Relaxed structures from a DFT study of Er on Si's site in Si2ON2 (Cmc21)

They can include metastable forms and reference structures, such as a clean host or a free molecule. Learned potentials proposed many of the starting structures, and made any amorphous part.

A periodic cell (ErN32O16Si31, net moment 1 μB), relaxed in DD-RSH-CAM:
80
Lattice="8.8846 -5.5009 0 -8.8846 -5.5009 0 0 -5.5009 -9.712" pbc="T T T"
Si -3.034 -12.879 -9.7
Si -1.556 -10.207 -9.674
Si -2.778 -7.414 -9.706
O -4.585 -12.466 -9.626
Si 6.987 -10.061 -9.605
O 0.03 -9.99 -9.465
O -0.552 -14.882 -9.182
N 2.017 -11.744 -8.969
N 2.546 -9.027 -8.973
N -2.041 -11.689 -8.924
N 6.9 -11.636 -8.905
N -6.045 -8.859 -8.895
N -2.432 -8.915 -8.921
N 5.912 -8.914 -8.923
N 1.79 -6.385 -8.94
Si 1.588 -11.903 -7.312
Si -1.561 -11.845 -7.28
Si -5.872 -9.099 -7.269
Si 2.825 -9.114 -7.28
Si 1.548 -6.365 -7.299
Si -2.792 -9.068 -7.24
Si 5.88 -9.038 -7.217
Si -1.587 -6.268 -7.249
O 0.008 -12.179 -7.129
O -0.028 -6.509 -6.961
O -4.329 -9.391 -6.898
O 4.353 -9.348 -6.836
N -6.842 -10.365 -6.566
N 1.923 -10.382 -6.562
N -2.489 -13.053 -6.494
N 2.511 -13.123 -6.533
N -1.868 -10.322 -6.506
N 6.836 -10.289 -6.503
N -2.441 -7.558 -6.494
N 2.42 -7.621 -6.527
Si 1.591 -10.235 -4.898
Si -5.999 -7.509 -4.895
Si 2.893 -7.456 -4.905
Si -1.563 -4.674 -4.866
Si 1.596 -4.74 -4.91
Si -1.526 -10.16 -4.834
Si -2.859 -7.42 -4.84
Si 6.052 -7.403 -4.824
O 0.024 -4.466 -4.705
O 0.047 -9.894 -4.586
O -4.442 -7.196 -4.62
O 4.463 -7.174 -4.627
N 1.907 -11.792 -4.212
N 2.55 -8.98 -4.167
N -6.417 -8.993 -4.119
N -2.423 -8.905 -4.069
N 6.524 -8.881 -4.072
N 1.985 -6.233 -4.109
N -1.998 -6.148 -4.067
N -1.946 -11.643 -4.048
Si 3.064 -9.041 -2.555
Si -7.266 -6.442 -2.556
Si 2.843 -3.651 -2.458
Si -2.898 -9.044 -2.424
Si 1.57 -6.4 -2.449
Si -1.579 -6.341 -2.409
Si 7.336 -6.231 -2.378
Si -2.698 -3.539 -2.412
O -4.466 -9.345 -2.262
O 0.069 -11.776 -2.154
O 4.598 -9.251 -2.23
O -0.005 -6.681 -2.242
N 2.298 -10.465 -1.974
N -6.503 -7.675 -1.694
N 2.449 -7.691 -1.666
N 1.977 -4.913 -1.677
N -2.073 -10.298 -1.599
N -2.522 -7.557 -1.636
N 6.623 -7.583 -1.625
N -1.904 -4.834 -1.637
Er 1.264 -9.968 -0.062
Si 3.014 -7.429 -0.006
O 4.557 -7 -0.003
Si 1.606 -4.757 -0.001
Si 2.77 -1.978 0

A periodic cell (ErN32O16Si31, charge -1), relaxed in DD-RSH-CAM:
80
Lattice="8.8846 -5.5009 0 -8.8846 -5.5009 0 0 -5.5009 -9.712" pbc="T T T"
Si -3.025 -12.892 -9.705
O 4.558 -12.447 -9.691
Si -1.571 -10.204 -9.686
Si 1.6 -10.247 -9.709
O -4.571 -12.486 -9.602
Si 7.024 -10.072 -9.627
O 0.015 -9.985 -9.476
O -0.517 -14.889 -9.218
N 2.01 -11.731 -8.959
N 2.54 -9.023 -8.968
N -2.036 -11.691 -8.933
N 6.917 -11.648 -8.915
N -2.449 -8.916 -8.924
N 5.941 -8.93 -8.939
N -5.991 -8.824 -8.869
N 1.802 -6.396 -8.925
Si 1.598 -11.888 -7.298
Si -1.555 -11.845 -7.289
Si 2.82 -9.105 -7.275
Si 1.563 -6.36 -7.293
Si -1.574 -6.268 -7.257
Si -5.862 -9.079 -7.25
Si -2.792 -9.068 -7.239
Si 5.889 -9.044 -7.235
O 0.013 -12.174 -7.133
O -0.018 -6.501 -6.95
O -4.322 -9.386 -6.86
O 4.36 -9.346 -6.86
N -6.836 -10.354 -6.559
N -2.48 -13.06 -6.508
N 2.509 -13.112 -6.514
N 1.927 -10.371 -6.546
N -1.867 -10.324 -6.513
N 6.84 -10.292 -6.509
N -2.428 -7.558 -6.499
N 2.427 -7.613 -6.519
Si 1.612 -10.227 -4.865
Si -6.007 -7.496 -4.872
Si 2.9 -7.46 -4.893
Si -1.566 -4.673 -4.867
Si 1.6 -4.736 -4.899
Si -1.518 -10.171 -4.838
Si -2.854 -7.427 -4.844
Si 6.05 -7.405 -4.838
O 4.47 -7.146 -4.655
O 0.021 -4.466 -4.71
O 0.049 -9.903 -4.598
O -4.434 -7.21 -4.625
N 1.925 -11.782 -4.193
N 2.565 -8.965 -4.172
N -1.955 -11.649 -4.064
N -6.415 -8.991 -4.112
N -2.416 -8.911 -4.077
N 6.51 -8.887 -4.08
N -1.998 -6.151 -4.073
N 1.989 -6.229 -4.102
Si 2.973 -9.114 -2.517
Si -7.259 -6.364 -2.514
Si -2.894 -9.063 -2.432
Si 1.58 -6.401 -2.437
Si -1.584 -6.34 -2.412
Si 7.339 -6.272 -2.393
Si 2.836 -3.634 -2.445
Si -2.758 -3.545 -2.421
O -4.464 -9.356 -2.269
O 4.553 -9.242 -2.258
O 0.035 -11.963 -2.199
O -0.008 -6.657 -2.245
N 2.165 -10.42 -1.957
N -6.498 -7.672 -1.692
N 1.978 -4.908 -1.669
N -2.06 -10.32 -1.619
N 2.454 -7.672 -1.649
N -2.518 -7.57 -1.643
N 6.568 -7.591 -1.634
N -1.935 -4.835 -1.644
Er 1.337 -9.961 -0.059
Si 3.02 -7.406 -0.004
Si 2.772 -1.974 -0.014
Si -2.792 -1.908 -0.001

A periodic cell (ErN32O16Si31, net moment 1 μB), relaxed in DD-RSH-CAM:
80
Lattice="8.8846 -5.5009 0 -8.8846 -5.5009 0 0 -5.5009 -9.712" pbc="T T T"
Si -3.014 -12.88 -9.685
Si -1.574 -10.206 -9.678
O -4.574 -12.467 -9.556
Si 6.995 -10.138 -9.554
O 0.012 -9.982 -9.477
O -0.505 -15.218 -8.953
N 2.022 -11.716 -8.968
N 2.477 -8.964 -8.977
N 1.853 -6.25 -8.99
N -2.027 -11.691 -8.919
N 6.763 -11.687 -8.873
N -6.145 -8.858 -8.898
N -2.459 -8.938 -8.915
N 5.992 -8.906 -8.922
Si 1.599 -11.874 -7.305
Si -1.553 -11.839 -7.271
Si -5.916 -9.078 -7.281
Si 2.812 -9.079 -7.285
Si -1.617 -6.288 -7.259
Si 1.54 -6.31 -7.267
Si -2.814 -9.079 -7.231
Si 5.904 -9.037 -7.214
O 0.018 -12.157 -7.14
O -0.031 -6.559 -7.1
O -4.364 -9.378 -6.933
O 4.355 -9.315 -6.9
N 1.925 -10.35 -6.566
N -2.458 -13.061 -6.487
N 2.509 -13.104 -6.53
N -6.849 -10.35 -6.544
N -1.892 -10.33 -6.488
N 6.822 -10.314 -6.489
N -2.426 -7.584 -6.47
N 2.433 -7.571 -6.545
Si 1.613 -10.221 -4.885
Si -6.006 -7.497 -4.886
Si 2.924 -7.45 -4.905
Si -1.568 -4.682 -4.859
Si 1.604 -4.742 -4.882
Si -1.512 -10.16 -4.82
Si -2.859 -7.435 -4.823
Si 6.078 -7.392 -4.817
O 4.49 -7.133 -4.659
O 0.024 -4.501 -4.708
O 0.059 -9.873 -4.595
O -4.441 -7.213 -4.615
N 1.905 -11.786 -4.214
N 2.594 -8.971 -4.197
N -6.403 -8.997 -4.118
N 6.547 -8.875 -4.075
N -2.007 -6.154 -4.061
N 1.993 -6.243 -4.099
N -1.917 -11.642 -4.027
N -2.415 -8.913 -4.043
Si 3.049 -9.13 -2.555
Si -7.199 -6.353 -2.527
Si 2.85 -3.664 -2.458
Si -2.885 -9.062 -2.398
Si 1.557 -6.421 -2.444
Si -1.601 -6.335 -2.405
Si 7.393 -6.244 -2.358
Si -2.695 -3.516 -2.419
O 4.61 -9.111 -2.263
O -4.454 -9.382 -2.234
O -0.026 -6.688 -2.229
O 0.104 -11.818 -2.125
N 2.369 -10.487 -1.951
N -6.497 -7.696 -1.707
N 1.977 -4.929 -1.678
N -1.999 -10.285 -1.569
N 2.363 -7.745 -1.645
N -2.532 -7.558 -1.623
N 6.657 -7.584 -1.608
N -1.93 -4.833 -1.637
Er 1.162 -9.665 -0.373
O 4.519 -7.044 -0.07
Si 2.815 -1.984 -0.071
Si 2.983 -7.433 -0.014
Si 1.586 -4.742 -0.012
Si -2.822 -1.956 -0.009

A periodic cell (ErN32O16Si31, charge +1, net moment 2 μB), relaxed in DD-RSH-CAM:
80
Lattice="8.8846 -5.5009 0 -8.8846 -5.5009 0 0 -5.5009 -9.712" pbc="T T T"
Si 2.849 -12.878 -9.688
O 4.432 -12.479 -9.691
Er -4.942 -10.402 -9.673
Si 1.511 -10.21 -9.693
Si 7.207 -10.215 -9.709
Si 2.783 -7.543 -9.665
O -4.455 -12.695 -9.632
O -0.075 -9.893 -9.499
O -0.111 -15.331 -9.404
N -2.67 -8.981 -8.991
N -2.512 -14.445 -8.926
N 2.706 -14.319 -8.886
N -6.649 -11.698 -8.883
N -2.088 -11.668 -8.937
N 1.902 -11.681 -8.923
N 6.89 -11.716 -8.949
N 2.423 -9.004 -8.908
Si -1.616 -11.831 -7.27
Si 1.535 -11.819 -7.257
Si 5.971 -9.084 -7.253
Si -1.559 -6.321 -7.292
Si 1.606 -6.265 -7.343
Si -2.906 -9.073 -7.248
Si 2.813 -9.068 -7.236
Si -6.064 -9.014 -7.244
O 0.015 -6.567 -7.156
O -0.047 -12.097 -7.093
O 4.399 -9.332 -7.065
O -4.467 -9.431 -7.031
N -2.508 -13.081 -6.51
N 2.418 -13.049 -6.459
N -6.939 -10.292 -6.504
N -1.98 -10.322 -6.526
N 1.94 -10.334 -6.481
N 6.872 -10.343 -6.518
N -2.471 -7.582 -6.528
N 2.415 -7.568 -6.495
Si -1.579 -10.185 -4.856
Si -2.894 -7.444 -4.862
Si 2.83 -7.391 -4.865
Si -1.614 -4.693 -4.861
Si 1.527 -4.67 -4.859
Si 1.562 -10.181 -4.824
Si -6.051 -7.432 -4.814
Si 5.977 -7.424 -4.848
O -0.012 -9.916 -4.61
O -4.466 -7.189 -4.641
O 4.411 -7.14 -4.62
O -0.051 -4.409 -4.633
N -1.98 -11.687 -4.095
N -6.481 -8.921 -4.069
N -2.487 -8.94 -4.101
N 2.462 -8.9 -4.097
N 6.359 -8.941 -4.095
N -2.022 -6.182 -4.093
N 1.933 -6.158 -4.081
N 1.975 -11.666 -4.036
Si 2.839 -8.96 -2.459
Si -2.919 -9.094 -2.45
Si -7.317 -6.346 -2.381
Si -1.619 -6.343 -2.443
Si 1.521 -6.301 -2.429
Si 7.298 -6.3 -2.431
Si 2.812 -3.594 -2.421
Si -2.853 -3.55 -2.436
O -0.005 -11.941 -2.161
O -4.492 -9.329 -2.237
O -0.053 -6.547 -2.213
O 4.428 -9.272 -2.08
N -2.074 -10.353 -1.653
N 2.282 -10.41 -1.708
N -2.467 -7.616 -1.675
N 6.482 -7.602 -1.665
N -6.492 -7.629 -1.623
N 2.387 -7.555 -1.648
N -2.098 -4.872 -1.64
N 1.924 -4.832 -1.638
Si -2.856 -7.493 -0.024
Si -1.625 -4.689 -0.001
Si -2.915 -1.897 -0.036

A periodic cell (ErN32O16Si31, charge +2, net moment 1 μB), relaxed in HSE06:
80
Lattice="8.8846 -5.5009 0 -8.8846 -5.5009 0 0 -5.5009 -9.712" pbc="T T T"
Si 2.85 -12.842 -9.655
Si 1.513 -10.163 -9.67
O -4.397 -12.699 -9.584
O 4.449 -12.407 -9.552
Si 2.817 -7.501 -9.647
Er -4.828 -10.384 -9.481
O -0.074 -9.806 -9.463
N 6.966 -11.757 -8.975
N -2.678 -9.009 -8.991
N -2.408 -14.472 -8.931
N 2.69 -14.31 -8.888
N -2.029 -11.688 -8.94
N -6.591 -11.639 -8.859
N 1.885 -11.645 -8.903
N 2.444 -8.963 -8.893
Si -1.59 -11.857 -7.259
Si -1.529 -6.348 -7.272
Si 1.645 -6.254 -7.318
Si 1.545 -11.796 -7.228
Si -2.891 -9.1 -7.242
Si 2.825 -9.055 -7.217
Si 5.994 -9.113 -7.241
Si -6.083 -8.99 -7.233
O 0.047 -6.614 -7.17
O -4.47 -9.517 -7.093
O 4.418 -9.402 -7.073
O -0.028 -12.169 -7.031
N -2.532 -13.098 -6.524
N 6.917 -10.359 -6.52
N -6.978 -10.254 -6.487
N -1.949 -10.336 -6.532
N 1.908 -10.295 -6.457
N -2.494 -7.588 -6.544
N 2.463 -7.546 -6.473
N 2.483 -13.007 -6.449
Si -1.586 -10.209 -4.851
Si -2.89 -7.435 -4.863
Si 5.937 -7.447 -4.857
Si 1.546 -10.151 -4.789
Si -6.036 -7.381 -4.786
Si 2.814 -7.363 -4.823
Si -1.614 -4.691 -4.841
Si 1.513 -4.619 -4.828
O -4.446 -7.101 -4.582
O 4.396 -7.071 -4.579
O -0.069 -4.304 -4.574
O -0.036 -9.873 -4.541
N -1.977 -11.732 -4.124
N -2.546 -8.969 -4.139
N 6.247 -8.993 -4.101
N -6.452 -8.883 -4.053
N 2.453 -8.878 -4.055
N -1.949 -6.215 -4.103
N 1.899 -6.122 -4.066
N 1.96 -11.634 -4
Si -2.941 -9.094 -2.489
Si 7.248 -6.418 -2.468
Si 2.736 -8.962 -2.391
Si -7.413 -6.362 -2.371
Si -1.585 -6.363 -2.441
Si 1.541 -6.258 -2.398
Si -2.982 -3.635 -2.434
Si 2.811 -3.545 -2.397
O -4.495 -9.351 -2.165
O 8.8 -6.708 -2.166
O -0.026 -6.572 -2.13
O -4.592 -3.981 -1.985
N -2.081 -10.403 -1.714
N 1.667 -10.219 -1.69
N -2.437 -7.652 -1.691
N 6.323 -7.646 -1.69
N -6.441 -7.543 -1.608
N 2.474 -7.48 -1.635
N -2.111 -4.896 -1.643
N 1.896 -4.767 -1.623
O 0.711 -9.767 -0.923
Si 6.968 -4.808 -0.073
Si -2.798 -7.495 -0.04
Si -1.601 -4.696 -0.011
Si -2.938 -1.944 -0.029
